Relaxed structures: HfTiN

In HfTiN, one N atom in 9 was replaced by C, O or S. All runs used one cell of 27 atoms, in which the atoms and the lattice relaxed.

HfTiN (P3m1), relaxed in r2SCAN+D3(BJ)-ATM:
{"group": "P3m1", "cell": {"a": 3.113, "c": 4.954}, "sites": [["Hf", "1a", 0, 0, 0.9981], ["N", "1b", "1/3", "2/3", 0.2633], ["Ti", "1c", "2/3", "1/3", 0.4904]]}

HfTiN (P3m1), relaxed in HSE06:
{"group": "P3m1", "cell": {"a": 3.12, "c": 4.952}, "sites": [["Hf", "1a", 0, 0, 0.9986], ["N", "1b", "1/3", "2/3", 0.2651], ["Ti", "1c", "2/3", "1/3", 0.4881]]}

HfTiN (P3m1), relaxed in HSEsol:
{"group": "P3m1", "cell": {"a": 3.099, "c": 4.917}, "sites": [["Hf", "1a", 0, 0, 0.9991], ["N", "1b", "1/3", "2/3", 0.2654], ["Ti", "1c", "2/3", "1/3", 0.4873]]}

C substituting for N in HfTiN (P3m1), 1 in 9, relaxed in r2SCAN:
{"group": "R3m", "cell": {"a": 9.389, "c": 14.937}, "sites": [["C", "3a", 0, 0, 0.6453], ["Hf", "9b", 0.1106, 0.5553, 0.222], ["Hf", "9b", 0.1107, 0.5554, 0.8878], ["Hf", "9b", 0.1109, 0.2218, 0.89], ["N", "3a", 0, 0, 0.3085], ["N", "3a", 0, 0, 0.9776], ["N", "18c", 0.0008, 0.3337, 0.9765], ["Ti", "9b", 0.2207, 0.4414, 0.3855], ["Ti", "9b", 0.2208, 0.1104, 0.3841], ["Ti", "9b", 0.222, 0.444, 0.719]]}

C substituting for N in HfTiN (P3m1), 1 in 9, relaxed in PBEsol:
{"group": "R3m", "cell": {"a": 9.322, "c": 14.839}, "sites": [["C", "3a", 0, 0, 0.6455], ["Hf", "9b", 0.1105, 0.5552, 0.8881], ["Hf", "9b", 0.1107, 0.5554, 0.2219], ["Hf", "9b", 0.1108, 0.2217, 0.8903], ["N", "3a", 0, 0, 0.3087], ["N", "3a", 0, 0, 0.978], ["N", "18c", 0.0005, 0.3337, 0.9768], ["Ti", "9b", 0.2207, 0.1103, 0.3835], ["Ti", "9b", 0.2207, 0.4415, 0.3853], ["Ti", "9b", 0.2218, 0.4435, 0.7182]]}

C substituting for N in HfTiN (P3m1), 1 in 9, relaxed in r2SCAN+D3(BJ)-ATM:
{"group": "R3m", "cell": {"a": 9.358, "c": 14.898}, "sites": [["C", "3a", 0, 0, 0.6454], ["Hf", "9b", 0.1106, 0.5553, 0.2217], ["Hf", "9b", 0.1107, 0.5554, 0.8875], ["Hf", "9b", 0.1109, 0.2219, 0.8897], ["N", "3a", 0, 0, 0.3086], ["N", "3a", 0, 0, 0.9776], ["N", "18c", 0.0008, 0.3337, 0.9765], ["Ti", "9b", 0.2207, 0.4415, 0.3858], ["Ti", "9b", 0.2209, 0.1105, 0.3844], ["Ti", "9b", 0.222, 0.444, 0.7192]]}

C substituting for N in HfTiN (P3m1), 1 in 9, relaxed in HSE06:
{"group": "R3m", "cell": {"a": 9.387, "c": 14.883}, "sites": [["C", "3a", 0, 0, 0.6468], ["Hf", "9b", 0.1102, 0.5551, 0.2223], ["Hf", "9b", 0.1108, 0.2215, 0.891], ["Hf", "9b", 0.1108, 0.5554, 0.8871], ["N", "3a", 0, 0, 0.3083], ["N", "3a", 0, 0, 0.9788], ["N", "18c", 0.0011, 0.3341, 0.9772], ["Ti", "9b", 0.2199, 0.4399, 0.3846], ["Ti", "9b", 0.22, 0.11, 0.3826], ["Ti", "9b", 0.2221, 0.1111, 0.0519]]}

C substituting for N in HfTiN (P3m1), 1 in 9, relaxed in HSEsol:
{"group": "R3m", "cell": {"a": 9.321, "c": 14.788}, "sites": [["C", "3a", 0, 0, 0.647], ["Hf", "9b", 0.1102, 0.5551, 0.2222], ["Hf", "9b", 0.1106, 0.5553, 0.8872], ["Hf", "9b", 0.1107, 0.2214, 0.8912], ["N", "3a", 0, 0, 0.3081], ["N", "3a", 0, 0, 0.979], ["N", "18c", 0.0011, 0.3341, 0.9772], ["Ti", "9b", 0.2197, 0.1099, 0.3823], ["Ti", "9b", 0.2198, 0.4397, 0.3847], ["Ti", "9b", 0.2221, 0.4442, 0.7183]]}

O substituting for N in HfTiN (P3m1), 1 in 9, relaxed in r2SCAN:
{"group": "R3m", "cell": {"a": 9.364, "c": 14.891}, "sites": [["Hf", "9b", 0.1086, 0.5543, 0.2202], ["Hf", "9b", 0.1111, 0.2222, 0.888], ["Hf", "9b", 0.1111, 0.2222, 0.2218], ["N", "3a", 0, 0, 0.31], ["N", "3a", 0, 0, 0.9761], ["N", "18c", 0.0002, 0.3328, 0.6432], ["O", "3a", 0, 0, 0.643], ["Ti", "9b", 0.2198, 0.4396, 0.3875], ["Ti", "9b", 0.2214, 0.1107, 0.3863], ["Ti", "9b", 0.2221, 0.111, 0.0519]]}

O substituting for N in HfTiN (P3m1), 1 in 9, relaxed in PBEsol:
{"group": "R3m", "cell": {"a": 9.309, "c": 14.776}, "sites": [["Hf", "9b", 0.1086, 0.5543, 0.5543], ["Hf", "9b", 0.1111, 0.2221, 0.5555], ["Hf", "9b", 0.1111, 0.2222, 0.2217], ["N", "3a", 0, 0, 0.3096], ["N", "3a", 0, 0, 0.6437], ["N", "18c", 0.0001, 0.3336, 0.6436], ["O", "3a", 0, 0, 0.9772], ["Ti", "9b", 0.2199, 0.4397, 0.7197], ["Ti", "9b", 0.2215, 0.1108, 0.7188], ["Ti", "9b", 0.2218, 0.1109, 0.3845]]}

O substituting for N in HfTiN (P3m1), 1 in 9, relaxed in r2SCAN+D3(BJ)-ATM:
{"group": "R3m", "cell": {"a": 9.335, "c": 14.85}, "sites": [["Hf", "9b", 0.1087, 0.5543, 0.22], ["Hf", "9b", 0.1111, 0.2222, 0.2216], ["Hf", "9b", 0.1111, 0.2222, 0.8877], ["N", "3a", 0, 0, 0.3101], ["N", "3a", 0, 0, 0.9762], ["N", "18c", 0.0002, 0.3328, 0.6433], ["O", "3a", 0, 0, 0.6431], ["Ti", "9b", 0.2199, 0.4398, 0.3876], ["Ti", "9b", 0.2214, 0.1107, 0.3864], ["Ti", "9b", 0.222, 0.111, 0.0521]]}

O substituting for N in HfTiN (P3m1), 1 in 9, relaxed in HSE06:
{"group": "R3m", "cell": {"a": 9.344, "c": 14.86}, "sites": [["Hf", "9b", 0.1087, 0.5544, 0.2198], ["Hf", "9b", 0.111, 0.5555, 0.8883], ["Hf", "9b", 0.1111, 0.5556, 0.5542], ["N", "3a", 0, 0, 0.3107], ["N", "3a", 0, 0, 0.9766], ["N", "18c", 0.0003, 0.3329, 0.6438], ["O", "3a", 0, 0, 0.6433], ["Ti", "9b", 0.2198, 0.4396, 0.3873], ["Ti", "9b", 0.2212, 0.1106, 0.3862], ["Ti", "9b", 0.2221, 0.4443, 0.7182]]}

O substituting for N in HfTiN (P3m1), 1 in 9, relaxed in HSEsol:
{"group": "R3m", "cell": {"a": 9.281, "c": 14.755}, "sites": [["Hf", "9b", 0.1089, 0.5545, 0.2202], ["Hf", "9b", 0.111, 0.5555, 0.5542], ["Hf", "9b", 0.1111, 0.5555, 0.8885], ["N", "3a", 0, 0, 0.3109], ["N", "3a", 0, 0, 0.9765], ["N", "18c", 0.0003, 0.333, 0.6439], ["O", "3a", 0, 0, 0.6436], ["Ti", "9b", 0.22, 0.44, 0.3869], ["Ti", "9b", 0.2215, 0.1108, 0.386], ["Ti", "9b", 0.2221, 0.1111, 0.0512]]}

S substituting for N in HfTiN (P3m1), 1 in 9, relaxed in r2SCAN:
{"group": "R3m", "cell": {"a": 9.486, "c": 14.976}, "sites": [["Hf", "9b", 0.1017, 0.5509, 0.554], ["Hf", "9b", 0.1106, 0.2211, 0.5524], ["Hf", "9b", 0.1111, 0.5555, 0.8901], ["N", "3a", 0, 0, 0.3093], ["N", "3a", 0, 0, 0.6396], ["N", "18c", 0.0027, 0.3334, 0.309], ["S", "3a", 0, 0, 0.9896], ["Ti", "9b", 0.2073, 0.4146, 0.7228], ["Ti", "9b", 0.2174, 0.1087, 0.3847], ["Ti", "9b", 0.2182, 0.1091, 0.7169]]}

S substituting for N in HfTiN (P3m1), 1 in 9, relaxed in PBEsol:
{"group": "R3m", "cell": {"a": 9.425, "c": 14.863}, "sites": [["Hf", "9b", 0.1028, 0.5514, 0.2215], ["Hf", "9b", 0.1108, 0.2217, 0.2193], ["Hf", "9b", 0.111, 0.2221, 0.8901], ["N", "3a", 0, 0, 0.3063], ["N", "3a", 0, 0, 0.9758], ["N", "18c", 0.0003, 0.3364, 0.6425], ["S", "3a", 0, 0, 0.6583], ["Ti", "9b", 0.2065, 0.4131, 0.3894], ["Ti", "9b", 0.2177, 0.1088, 0.3828], ["Ti", "9b", 0.2178, 0.1089, 0.0502]]}

S substituting for N in HfTiN (P3m1), 1 in 9, relaxed in r2SCAN+D3(BJ)-ATM:
{"group": "R3m", "cell": {"a": 9.455, "c": 14.933}, "sites": [["Hf", "9b", 0.102, 0.551, 0.5539], ["Hf", "9b", 0.1106, 0.2212, 0.5522], ["Hf", "9b", 0.1111, 0.5555, 0.8897], ["N", "3a", 0, 0, 0.3092], ["N", "3a", 0, 0, 0.6398], ["N", "18c", 0.0027, 0.3334, 0.309], ["S", "3a", 0, 0, 0.9897], ["Ti", "9b", 0.2074, 0.4148, 0.7231], ["Ti", "9b", 0.2176, 0.1088, 0.3848], ["Ti", "9b", 0.2183, 0.1092, 0.7171]]}

S substituting for N in HfTiN (P3m1), 1 in 9, relaxed in HSE06:
{"group": "R3m", "cell": {"a": 9.471, "c": 14.932}, "sites": [["Hf", "9b", 0.1018, 0.5509, 0.2209], ["Hf", "9b", 0.1104, 0.2208, 0.2185], ["Hf", "9b", 0.111, 0.222, 0.8903], ["N", "3a", 0, 0, 0.3065], ["N", "3a", 0, 0, 0.9767], ["N", "18c", 0.003, 0.3338, 0.9764], ["S", "3a", 0, 0, 0.6572], ["Ti", "9b", 0.2069, 0.4138, 0.3886], ["Ti", "9b", 0.216, 0.108, 0.0512], ["Ti", "9b", 0.2181, 0.109, 0.3828]]}

S substituting for N in HfTiN (P3m1), 1 in 9, relaxed in HSEsol:
{"group": "R3m", "cell": {"a": 9.404, "c": 14.83}, "sites": [["Hf", "9b", 0.102, 0.551, 0.5545], ["Hf", "9b", 0.1105, 0.221, 0.552], ["Hf", "9b", 0.111, 0.2219, 0.2234], ["N", "3a", 0, 0, 0.3098], ["N", "3a", 0, 0, 0.6398], ["N", "18c", 0.003, 0.3335, 0.3098], ["S", "3a", 0, 0, 0.9909], ["Ti", "9b", 0.2068, 0.4136, 0.7221], ["Ti", "9b", 0.2164, 0.1082, 0.3841], ["Ti", "9b", 0.2179, 0.109, 0.7159]]}
